Relaxed structures: BaAgTeF

In BaAgTeF, one Ag atom in 8 was replaced by Li, Mn or Zn. All runs used one cell of 32 atoms, in which the atoms and the lattice relaxed.

BaAgTeF (P4/nmm), relaxed in r2SCAN+rVV10:
{"group": "P4/nmm", "origin": 2, "cell": {"a": 4.528, "c": 9.548}, "sites": [["Ag", "2a", 0.25, 0.75, 0], ["Ba", "2c", 0.25, 0.25, 0.3538], ["F", "2b", 0.25, 0.75, 0.5], ["Te", "2c", 0.25, 0.25, 0.813]]}

Li substituting for Ag in BaAgTeF (P4/nmm), 1 in 8, relaxed in r2SCAN:
{"group": "I-4m2", "cell": {"a": 9.084, "c": 19.425}, "sites": [["Ag", "2b", 0, 0, 0.5], ["Ag", "4f", 0, 0.5, 0.5008], ["Ag", "8g", 0.2463, 0.2463, 0.5], ["Ba", "8i", 0, 0.2492, 0.8218], ["Ba", "8i", 0, 0.2521, 0.3237], ["F", "2c", 0, 0.5, 0.25], ["F", "2d", 0, 0.5, 0.75], ["F", "4e", 0, 0, 0.2505], ["F", "8h", 0.2489, 0.2511, 0.25], ["Li", "2a", 0, 0, 0], ["Te", "8i", 0, 0.2458, 0.0896], ["Te", "8i", 0, 0.2494, 0.5939]]}

Li substituting for Ag in BaAgTeF (P4/nmm), 1 in 8, relaxed in PBEsol:
{"group": "I-4m2", "cell": {"a": 8.96, "c": 19.007}, "sites": [["Ag", "2b", 0, 0, 0.5], ["Ag", "4f", 0, 0.5, 0.5009], ["Ag", "8g", 0.2473, 0.2473, 0.5], ["Ba", "8i", 0, 0.2494, 0.8232], ["Ba", "8i", 0, 0.2521, 0.325], ["F", "2c", 0, 0.5, 0.25], ["F", "2d", 0, 0.5, 0.75], ["F", "4e", 0, 0, 0.2505], ["F", "8h", 0.2492, 0.2508, 0.25], ["Li", "2a", 0, 0, 0], ["Te", "8i", 0, 0.2464, 0.0899], ["Te", "8i", 0, 0.2494, 0.5936]]}

Li substituting for Ag in BaAgTeF (P4/nmm), 1 in 8, relaxed in r2SCAN+rVV10:
{"group": "I-4m2", "cell": {"a": 9.048, "c": 19.119}, "sites": [["Ag", "2b", 0, 0, 0.5], ["Ag", "4f", 0, 0.5, 0.5008], ["Ag", "8g", 0.246, 0.246, 0.5], ["Ba", "8i", 0, 0.2493, 0.8221], ["Ba", "8i", 0, 0.2522, 0.3241], ["F", "2c", 0, 0.5, 0.25], ["F", "2d", 0, 0.5, 0.75], ["F", "4e", 0, 0, 0.2506], ["F", "8h", 0.2489, 0.2511, 0.25], ["Li", "2a", 0, 0, 0], ["Te", "8i", 0, 0.2457, 0.0902], ["Te", "8i", 0, 0.2494, 0.5947]]}

Mn substituting for Ag in BaAgTeF (P4/nmm), 1 in 8, spin-polarized, relaxed in r2SCAN:
{"group": "I-4m2", "cell": {"a": 9.109, "c": 19.288}, "sites": [["Ag", "2b", 0, 0, 0.5], ["Ag", "4f", 0, 0.5, 0.0021], ["Ag", "8g", 0.2444, 0.2444, 0.5], ["Ba", "8i", 0, 0.2488, 0.8216], ["Ba", "8i", 0, 0.2518, 0.3243], ["F", "2c", 0, 0.5, 0.25], ["F", "2d", 0, 0.5, 0.75], ["F", "4e", 0, 0, 0.251], ["F", "8h", 0.2479, 0.2521, 0.25], ["Mn", "2a", 0, 0, 0], ["Te", "8i", 0, 0.2414, 0.0887], ["Te", "8i", 0, 0.2505, 0.5941]]}

Mn substituting for Ag in BaAgTeF (P4/nmm), 1 in 8, spin-polarized, relaxed in PBEsol:
{"group": "I-4m2", "cell": {"a": 8.97, "c": 18.889}, "sites": [["Ag", "2b", 0, 0, 0.5], ["Ag", "4f", 0, 0.5, 0.002], ["Ag", "8g", 0.2466, 0.2466, 0.5], ["Ba", "8i", 0, 0.2491, 0.8231], ["Ba", "8i", 0, 0.252, 0.3258], ["F", "2c", 0, 0.5, 0.25], ["F", "2d", 0, 0.5, 0.75], ["F", "4e", 0, 0, 0.2512], ["F", "8h", 0.2481, 0.2519, 0.25], ["Mn", "2a", 0, 0, 0], ["Te", "8i", 0, 0.2405, 0.0888], ["Te", "8i", 0, 0.2507, 0.5935]]}

Mn substituting for Ag in BaAgTeF (P4/nmm), 1 in 8, spin-polarized, relaxed in r2SCAN+rVV10:
{"group": "I-4m2", "cell": {"a": 9.062, "c": 19.029}, "sites": [["Ag", "2b", 0, 0, 0.5], ["Ag", "4f", 0, 0.5, 0.0012], ["Ag", "8g", 0.244, 0.244, 0.5], ["Ba", "8i", 0, 0.2488, 0.8217], ["Ba", "8i", 0, 0.2522, 0.3248], ["F", "2c", 0, 0.5, 0.25], ["F", "2d", 0, 0.5, 0.75], ["F", "4e", 0, 0, 0.2514], ["F", "8h", 0.2477, 0.2523, 0.25], ["Mn", "2a", 0, 0, 0], ["Te", "8i", 0, 0.2412, 0.0893], ["Te", "8i", 0, 0.2505, 0.595]]}

Zn substituting for Ag in BaAgTeF (P4/nmm), 1 in 8, relaxed in r2SCAN:
{"group": "I-4m2", "cell": {"a": 9.128, "c": 19.353}, "sites": [["Ag", "2b", 0, 0, 0.5], ["Ag", "4f", 0, 0.5, 0.5025], ["Ag", "8g", 0.245, 0.245, 0.5], ["Ba", "8i", 0, 0.2497, 0.8228], ["Ba", "8i", 0, 0.251, 0.3222], ["F", "2c", 0, 0.5, 0.25], ["F", "2d", 0, 0.5, 0.75], ["F", "4e", 0, 0, 0.2483], ["F", "8h", 0.2497, 0.2503, 0.75], ["Te", "8i", 0, 0.2487, 0.5942], ["Te", "8i", 0, 0.2533, 0.0903], ["Zn", "2a", 0, 0, 0]]}

Zn substituting for Ag in BaAgTeF (P4/nmm), 1 in 8, relaxed in PBEsol:
{"group": "I-4m2", "cell": {"a": 9.024, "c": 18.828}, "sites": [["Ag", "2b", 0, 0, 0.5], ["Ag", "4f", 0, 0.5, 0.5033], ["Ag", "8g", 0.2447, 0.2447, 0.5], ["Ba", "8i", 0, 0.2495, 0.8242], ["Ba", "8i", 0, 0.2513, 0.3238], ["F", "2c", 0, 0.5, 0.25], ["F", "2d", 0, 0.5, 0.75], ["F", "4e", 0, 0, 0.248], ["F", "8h", 0.25, 0.25, 0.75], ["Te", "8i", 0, 0.2483, 0.5946], ["Te", "8i", 0, 0.2533, 0.0895], ["Zn", "2a", 0, 0, 0]]}

Zn substituting for Ag in BaAgTeF (P4/nmm), 1 in 8, relaxed in r2SCAN+rVV10:
{"group": "I-4m2", "cell": {"a": 9.105, "c": 18.962}, "sites": [["Ag", "2b", 0, 0, 0.5], ["Ag", "4f", 0, 0.5, 0.5028], ["Ag", "8g", 0.2442, 0.2442, 0.5], ["Ba", "8i", 0, 0.2494, 0.8232], ["Ba", "8i", 0, 0.2512, 0.3227], ["F", "2c", 0, 0.5, 0.25], ["F", "2d", 0, 0.5, 0.75], ["F", "4e", 0, 0, 0.2482], ["F", "8h", 0.25, 0.25, 0.75], ["Te", "8i", 0, 0.2485, 0.5954], ["Te", "8i", 0, 0.253, 0.0906], ["Zn", "2a", 0, 0, 0]]}
